Computed properties of Nb2Ta2S7Te (Pm)

This crystal was derived from W2Re2S7Te (Pm; itself made from WS2 by substitution) by replacing W by Nb, then replacing Re by Ta.

Method
The geometry is from r2SCAN+D3(BJ) (our DFT code, 500 eV cutoff) under symmetry constraints. Single-point runs followed with TASK (VASP). Values from rVV10 (our DFT code) follow a separate relaxation.

Computing times, on virtual CPUs of a shared AMD EPYC server
Method | k-points | One run
r2SCAN+D3(BJ) (our DFT code) | 5×9×2 | 99 s on 1 CPU
rVV10 (our DFT code) | 5×9×2 | 48 s on 1 CPU
r2SCAN (VASP) | 5×9×2 | not given
TASK (VASP) | 5×9×2 | not given
HSEsol (VASP) | 3×5×1 | not given
HSE06+D3(BJ) (VASP) | 3×5×1 | not given
HSE06+D3(BJ) (our DFT code) | 5×9×2 | 95 s on 4 CPUs
One run is the wall time to compute the 12-atom cell from scratch, at fixed geometry with those k-points, plus any analysis of its bands, orbitals and charges, which differs between methods.

The formation energy's elemental references include the S8 molecule. TASK is a meta-GGA for band gaps, whose exchange depends strongly on the kinetic energy density, with LDA correlation. The density of states is a broadened average over interpolated bands, and can be 20% or more from the value at the Fermi level itself.

Properties
Property | r2SCAN+D3(BJ) | rVV10 | TASK
Formation energy (eV/atom) | −1.176 | −1.051 | n/a
Volume per atom (Å³) | 20.63 | 21.27 | n/a
Bulk modulus (GPa) | 47 | 47 | n/a
Density of states within 0.4 eV of E_F (states/eV per atom) | 0.60 | 0.68 | 0.55
Shear modulus (GPa) | 24 | 21 | n/a

It has no band gap in r2SCAN+D3(BJ), and the states at the Fermi level are mainly Nb d, Ta d and S p. It has none in HSE06+D3(BJ) either.

Stability
At 0 K, rVV10 finds no imaginary vibration at the zone centre.

Structure
data_Nb2Ta2S7Te
_symmetry_space_group_name_H-M 'Pm'
_symmetry_Int_Tables_number 6
_cell_length_a 5.856
_cell_length_b 3.331
_cell_length_c 12.691
_cell_angle_alpha 90
_cell_angle_beta 90.08
_cell_angle_gamma 90
loop_
_atom_site_label
_atom_site_fract_x
_atom_site_fract_y
_atom_site_fract_z
S1 0.3273 0 0.6108
S2 0.1659 0.5 0.1378
S3 0.3322 0 0.8594
S4 0.1658 0.5 0.3774
S5 0.8401 0.5 0.622
S6 0.664 0 0.1346
S7 0.6657 0 0.3808
Te1 0.8385 0.5 0.8927
Nb1 0.8258 0.5 0.2577
Nb2 0.6496 0 0.7328
Ta1 0.3418 0 0.258
Ta2 0.1831 0.5 0.7362